Relaxed structures: InNbO2

In InNbO2, every Nb atom was replaced by Sb, Ta or W. Each began in the structure of InNbO2, and the atoms and the lattice relaxed within its symmetry.

InSbO2 (R-3m), unstable to distortion according to a learned potential, relaxed in PBEsol (VASP):
{"group": "R-3m", "cell": {"a": 3.43, "c": 19.288}, "sites": [["In", "3a", 0, 0, 0], ["O", "6c", 0, 0, 0.2306], ["Sb", "3b", 0, 0, 0.5]]}

InSbO2 (R-3m), held on the lattice of InNbO2, relaxed in PBEsol (VASP):
{"group": "R-3m", "cell": {"a": 2.989, "c": 22.117}, "sites": [["In", "3a", 0, 0, 0], ["O", "6c", 0, 0, 0.2341], ["Sb", "3b", 0, 0, 0.5]]}
